Relaxed structures: Sn3S4Se2

In Sn3S4Se2, one Se atom in 14 (site 1 of 2) was replaced by Cl or Sb. All runs used one cell of 63 atoms, in which the atoms and the lattice relaxed.

Sn3S4Se2 (P3m1), relaxed in r2SCAN+D3(BJ) (our DFT code):
{"group": "P3m1", "cell": {"a": 3.714, "c": 18.198}, "sites": [["S", "1a", 0, 0, 0.0817], ["S", "1a", 0, 0, 0.4196], ["S", "1a", 0, 0, 0.7432], ["S", "1b", "1/3", "2/3", 0.5846], ["Se", "1b", "1/3", "2/3", 0.2518], ["Se", "1b", "1/3", "2/3", 0.9139], ["Sn", "1c", "2/3", "1/3", 0.0018], ["Sn", "1c", "2/3", "1/3", 0.3398], ["Sn", "1c", "2/3", "1/3", 0.6637]]}

Sn3S4Se2 (P3m1), relaxed in rVV10 (our DFT code):
{"group": "P3m1", "cell": {"a": 3.802, "c": 17.876}, "sites": [["S", "1b", "1/3", "2/3", 0.4187], ["S", "1c", "2/3", "1/3", 0.2543], ["S", "1c", "2/3", "1/3", 0.5767], ["S", "1c", "2/3", "1/3", 0.9151], ["Se", "1b", "1/3", "2/3", 0.0896], ["Se", "1b", "1/3", "2/3", 0.7511], ["Sn", "1a", 0, 0, 0.3368], ["Sn", "1a", 0, 0, 0.6595], ["Sn", "1a", 0, 0, 0.9981]]}

Sn3S4Se2 (P3m1), relaxed in LDA (CP2K):
{"group": "P3m1", "cell": {"a": 3.69, "c": 17.318}, "sites": [["S", "1a", 0, 0, 0.0859], ["S", "1a", 0, 0, 0.4257], ["S", "1a", 0, 0, 0.7449], ["S", "1c", "2/3", "1/3", 0.5784], ["Se", "1c", "2/3", "1/3", 0.25], ["Se", "1c", "2/3", "1/3", 0.91], ["Sn", "1b", "1/3", "2/3", 0.0018], ["Sn", "1b", "1/3", "2/3", 0.3418], ["Sn", "1b", "1/3", "2/3", 0.6614]]}

Cl substituting for Se (site 1 of 2) in Sn3S4Se2 (P3m1), 1 in 14, relaxed in r2SCAN+D3(BJ) (our DFT code):
{"group": "P3", "cell": {"a": 9.826, "c": 18.235}, "sites": [["Cl", "1a", 0, 0, 0.9168], ["S", "1a", 0, 0, 0.5841], ["S", "1b", "1/3", "2/3", 0.0807], ["S", "1b", "1/3", "2/3", 0.4198], ["S", "1b", "1/3", "2/3", 0.7427], ["S", "3d", 0.0466, 0.8134, 0.08], ["S", "3d", 0.0474, 0.8098, 0.7426], ["S", "3d", 0.0477, 0.8094, 0.42], ["S", "3d", 0.143, 0.4287, 0.5843], ["S", "3d", 0.4284, 0.2856, 0.5841], ["S", "3d", 0.4764, 0.0953, 0.4198], ["S", "3d", 0.4766, 0.0953, 0.7424], ["S", "3d", 0.4816, 0.0954, 0.0833], ["Se", "1a", 0, 0, 0.2526], ["Se", "3d", 0.1407, 0.4245, 0.9125], ["Se", "3d", 0.1429, 0.4284, 0.2523], ["Se", "3d", 0.4254, 0.2816, 0.9132], ["Se", "3d", 0.4281, 0.2853, 0.2524], ["Sn", "1c", "2/3", "1/3", 0.001], ["Sn", "1c", "2/3", "1/3", 0.3401], ["Sn", "1c", "2/3", "1/3", 0.6629], ["Sn", "3d", 0.0952, 0.6192, 0.6632], ["Sn", "3d", 0.0953, 0.6191, 0.3402], ["Sn", "3d", 0.0962, 0.6201, 0.0003], ["Sn", "3d", 0.2379, 0.0475, 0.3404], ["Sn", "3d", 0.238, 0.0475, 0.6631], ["Sn", "3d", 0.2483, 0.0493, 0.0057]]}

Cl substituting for Se (site 1 of 2) in Sn3S4Se2 (P3m1), 1 in 14, relaxed in rVV10 (our DFT code):
{"group": "P3", "cell": {"a": 10.053, "c": 17.929}, "sites": [["Cl", "1c", "2/3", "1/3", 0.9132], ["S", "1a", 0, 0, 0.0837], ["S", "1a", 0, 0, 0.4234], ["S", "1a", 0, 0, 0.7453], ["S", "1c", "2/3", "1/3", 0.5806], ["S", "3d", 0.095, 0.6188, 0.5807], ["S", "3d", 0.1432, 0.4287, 0.4236], ["S", "3d", 0.1435, 0.4287, 0.7449], ["S", "3d", 0.1481, 0.4287, 0.0865], ["S", "3d", 0.2378, 0.0475, 0.581], ["S", "3d", 0.4281, 0.2856, 0.424], ["S", "3d", 0.4292, 0.286, 0.745], ["S", "3d", 0.4334, 0.2867, 0.0833], ["Se", "1c", "2/3", "1/3", 0.2501], ["Se", "3d", 0.0917, 0.6146, 0.9096], ["Se", "3d", 0.0944, 0.6183, 0.2495], ["Se", "3d", 0.2385, 0.048, 0.2494], ["Se", "3d", 0.2428, 0.0501, 0.9088], ["Sn", "1b", "1/3", "2/3", 0.0009], ["Sn", "1b", "1/3", "2/3", 0.3407], ["Sn", "1b", "1/3", "2/3", 0.6622], ["Sn", "3d", 0.0469, 0.8098, 0], ["Sn", "3d", 0.0473, 0.8091, 0.6627], ["Sn", "3d", 0.0475, 0.8095, 0.3408], ["Sn", "3d", 0.4678, 0.0853, 0.0062], ["Sn", "3d", 0.4762, 0.0955, 0.3414], ["Sn", "3d", 0.4763, 0.0954, 0.6626]]}

Cl substituting for Se (site 1 of 2) in Sn3S4Se2 (P3m1), 1 in 14, relaxed in r2SCAN+D3(BJ)-ATM (our DFT code):
{"group": "P3", "cell": {"a": 9.835, "c": 18.376}, "sites": [["Cl", "1a", 0, 0, 0.0825], ["S", "1a", 0, 0, 0.4153], ["S", "1b", "1/3", "2/3", 0.2579], ["S", "1b", "1/3", "2/3", 0.5809], ["S", "1b", "1/3", "2/3", 0.92], ["S", "3d", 0.0466, 0.2332, 0.9206], ["S", "3d", 0.0474, 0.2376, 0.258], ["S", "3d", 0.0477, 0.2383, 0.5807], ["S", "3d", 0.143, 0.7143, 0.4151], ["S", "3d", 0.4284, 0.1428, 0.4152], ["S", "3d", 0.4764, 0.3811, 0.5809], ["S", "3d", 0.4766, 0.3812, 0.2581], ["S", "3d", 0.4816, 0.3862, 0.9174], ["Se", "1a", 0, 0, 0.7468], ["Se", "3d", 0.1407, 0.7163, 0.0868], ["Se", "3d", 0.1429, 0.7145, 0.7471], ["Se", "3d", 0.4254, 0.1438, 0.0861], ["Se", "3d", 0.4282, 0.1428, 0.7471], ["Sn", "1c", "2/3", "1/3", 0.3371], ["Sn", "1c", "2/3", "1/3", 0.66], ["Sn", "1c", "2/3", "1/3", 0.999], ["Sn", "3d", 0.0952, 0.476, 0.3367], ["Sn", "3d", 0.0953, 0.4762, 0.6599], ["Sn", "3d", 0.0962, 0.4761, 0.9997], ["Sn", "3d", 0.2379, 0.1905, 0.6597], ["Sn", "3d", 0.238, 0.1904, 0.3368], ["Sn", "3d", 0.2483, 0.199, 0.9943]]}

Cl substituting for Se (site 1 of 2) in Sn3S4Se2 (P3m1), 1 in 14, relaxed in LDA (CP2K):
{"group": "P3", "cell": {"a": 9.755, "c": 17.382}, "sites": [["Cl", "1a", 0, 0, 0.0875], ["S", "1a", 0, 0, 0.4223], ["S", "1b", "1/3", "2/3", 0.2558], ["S", "1b", "1/3", "2/3", 0.574], ["S", "1b", "1/3", "2/3", 0.9155], ["S", "3d", 0.0467, 0.2335, 0.916], ["S", "3d", 0.0474, 0.2375, 0.256], ["S", "3d", 0.0477, 0.2385, 0.5735], ["S", "3d", 0.1429, 0.7141, 0.422], ["S", "3d", 0.4283, 0.1428, 0.4223], ["S", "3d", 0.4764, 0.3811, 0.5738], ["S", "3d", 0.4768, 0.3814, 0.2561], ["S", "3d", 0.4815, 0.3861, 0.9127], ["Se", "1a", 0, 0, 0.7486], ["Se", "3d", 0.1407, 0.7165, 0.0913], ["Se", "3d", 0.1428, 0.7146, 0.7491], ["Se", "3d", 0.4252, 0.1437, 0.0905], ["Se", "3d", 0.4278, 0.1428, 0.7491], ["Sn", "1c", "2/3", "1/3", 0.3397], ["Sn", "1c", "2/3", "1/3", 0.6577], ["Sn", "1c", "2/3", "1/3", 0.9993], ["Sn", "3d", 0.0951, 0.4757, 0.3393], ["Sn", "3d", 0.0953, 0.4762, 0.6576], ["Sn", "3d", 0.0962, 0.4765, 0], ["Sn", "3d", 0.2378, 0.1904, 0.6571], ["Sn", "3d", 0.2379, 0.1904, 0.3394], ["Sn", "3d", 0.2485, 0.1992, 0.9939]]}

Sb substituting for Se (site 1 of 2) in Sn3S4Se2 (P3m1), 1 in 14, spin-polarized, relaxed in r2SCAN+D3(BJ) (our DFT code):
{"group": "P3", "cell": {"a": 9.829, "c": 18.295}, "sites": [["S", "1a", 0, 0, 0.0819], ["S", "1a", 0, 0, 0.4195], ["S", "1a", 0, 0, 0.7414], ["S", "1c", "2/3", "1/3", 0.584], ["S", "3d", 0.0955, 0.6191, 0.5838], ["S", "3d", 0.1424, 0.4295, 0.0818], ["S", "3d", 0.1424, 0.4285, 0.7417], ["S", "3d", 0.1427, 0.4284, 0.4195], ["S", "3d", 0.2384, 0.0478, 0.5835], ["S", "3d", 0.4225, 0.2846, 0.0864], ["S", "3d", 0.4275, 0.2854, 0.7413], ["S", "3d", 0.4287, 0.2858, 0.4193], ["Sb", "1c", "2/3", "1/3", 0.9], ["Se", "1c", "2/3", "1/3", 0.2524], ["Se", "3d", 0.0956, 0.6193, 0.2526], ["Se", "3d", 0.0958, 0.6204, 0.9146], ["Se", "3d", 0.2367, 0.0469, 0.9148], ["Se", "3d", 0.2378, 0.0473, 0.2526], ["Sn", "1b", "1/3", "2/3", 0.0016], ["Sn", "1b", "1/3", "2/3", 0.3403], ["Sn", "1b", "1/3", "2/3", 0.6628], ["Sn", "3d", 0.046, 0.8085, 0.0026], ["Sn", "3d", 0.0477, 0.8096, 0.3401], ["Sn", "3d", 0.0484, 0.8104, 0.6622], ["Sn", "3d", 0.4759, 0.0947, 0.6623], ["Sn", "3d", 0.4761, 0.0951, 0.3399], ["Sn", "3d", 0.4776, 0.0969, 0.0066]]}

Sb substituting for Se (site 1 of 2) in Sn3S4Se2 (P3m1), 1 in 14, spin-polarized, relaxed in rVV10 (our DFT code):
{"group": "P3", "cell": {"a": 10.061, "c": 17.962}, "sites": [["S", "1a", 0, 0, 0.0844], ["S", "1a", 0, 0, 0.4235], ["S", "1a", 0, 0, 0.7444], ["S", "1c", "2/3", "1/3", 0.581], ["S", "3d", 0.0955, 0.6192, 0.5807], ["S", "3d", 0.1422, 0.4288, 0.7446], ["S", "3d", 0.1425, 0.4299, 0.0844], ["S", "3d", 0.1426, 0.4284, 0.4235], ["S", "3d", 0.2385, 0.048, 0.5804], ["S", "3d", 0.4212, 0.2844, 0.0899], ["S", "3d", 0.4279, 0.2854, 0.7444], ["S", "3d", 0.4289, 0.2858, 0.423], ["Sb", "1c", "2/3", "1/3", 0.8959], ["Se", "1c", "2/3", "1/3", 0.2494], ["Se", "3d", 0.096, 0.6196, 0.2499], ["Se", "3d", 0.0961, 0.6212, 0.9101], ["Se", "3d", 0.2366, 0.0468, 0.9104], ["Se", "3d", 0.2374, 0.0469, 0.2497], ["Sn", "1b", "1/3", "2/3", 0.0003], ["Sn", "1b", "1/3", "2/3", 0.3413], ["Sn", "1b", "1/3", "2/3", 0.6626], ["Sn", "3d", 0.0456, 0.8084, 0.0018], ["Sn", "3d", 0.0477, 0.8095, 0.341], ["Sn", "3d", 0.0488, 0.8109, 0.662], ["Sn", "3d", 0.4758, 0.0945, 0.662], ["Sn", "3d", 0.4759, 0.0949, 0.3405], ["Sn", "3d", 0.4774, 0.0964, 0.0074]]}

Sb substituting for Se (site 1 of 2) in Sn3S4Se2 (P3m1), 1 in 14, spin-polarized, relaxed in r2SCAN+D3(BJ)-ATM (our DFT code):
{"group": "P3", "cell": {"a": 9.837, "c": 18.439}, "sites": [["S", "1b", "1/3", "2/3", 0.4154], ["S", "1c", "2/3", "1/3", 0.2593], ["S", "1c", "2/3", "1/3", 0.5812], ["S", "1c", "2/3", "1/3", 0.9186], ["S", "3d", 0.0476, 0.2378, 0.4156], ["S", "3d", 0.0892, 0.4712, 0.9143], ["S", "3d", 0.0943, 0.4755, 0.2593], ["S", "3d", 0.0954, 0.4763, 0.5814], ["S", "3d", 0.2372, 0.1911, 0.9188], ["S", "3d", 0.2381, 0.1909, 0.259], ["S", "3d", 0.2382, 0.1906, 0.5812], ["S", "3d", 0.476, 0.3811, 0.4159], ["Sb", "1b", "1/3", "2/3", 0.0992], ["Se", "1b", "1/3", "2/3", 0.7469], ["Se", "3d", 0.046, 0.2374, 0.0847], ["Se", "3d", 0.0474, 0.2377, 0.7467], ["Se", "3d", 0.4762, 0.3807, 0.7468], ["Se", "3d", 0.4769, 0.3802, 0.0845], ["Sn", "1a", 0, 0, 0.3372], ["Sn", "1a", 0, 0, 0.6598], ["Sn", "1a", 0, 0, 0.9983], ["Sn", "3d", 0.1426, 0.7145, 0.3377], ["Sn", "3d", 0.1427, 0.7143, 0.6601], ["Sn", "3d", 0.1443, 0.7141, 0.9935], ["Sn", "3d", 0.4286, 0.1429, 0.66], ["Sn", "3d", 0.4287, 0.1437, 0.3378], ["Sn", "3d", 0.4292, 0.1418, 0.9973]]}

Sb substituting for Se (site 1 of 2) in Sn3S4Se2 (P3m1), 1 in 14, spin-polarized, relaxed in LDA (CP2K):
{"group": "P3", "cell": {"a": 9.762, "c": 17.401}, "sites": [["S", "1a", 0, 0, 0.4214], ["S", "1c", "2/3", "1/3", 0.2565], ["S", "1c", "2/3", "1/3", 0.5742], ["S", "1c", "2/3", "1/3", 0.9141], ["S", "3d", 0.0953, 0.4762, 0.5744], ["S", "3d", 0.0954, 0.4759, 0.2561], ["S", "3d", 0.0959, 0.4755, 0.9142], ["S", "3d", 0.1432, 0.7145, 0.422], ["S", "3d", 0.2377, 0.1902, 0.5746], ["S", "3d", 0.2395, 0.1913, 0.2561], ["S", "3d", 0.2435, 0.195, 0.9098], ["S", "3d", 0.4279, 0.1425, 0.4224], ["Sb", "1a", 0, 0, 0.105], ["Se", "1a", 0, 0, 0.7497], ["Se", "3d", 0.142, 0.7122, 0.0897], ["Se", "3d", 0.1427, 0.7137, 0.7493], ["Se", "3d", 0.4292, 0.143, 0.7493], ["Se", "3d", 0.4306, 0.1435, 0.0895], ["Sn", "1b", "1/3", "2/3", 0.3392], ["Sn", "1b", "1/3", "2/3", 0.6579], ["Sn", "1b", "1/3", "2/3", 0.9984], ["Sn", "3d", 0.0476, 0.2369, 0.9941], ["Sn", "3d", 0.0477, 0.2384, 0.6583], ["Sn", "3d", 0.048, 0.2387, 0.3394], ["Sn", "3d", 0.4749, 0.3789, 0.9976], ["Sn", "3d", 0.4762, 0.381, 0.6578], ["Sn", "3d", 0.4775, 0.3821, 0.3399]]}
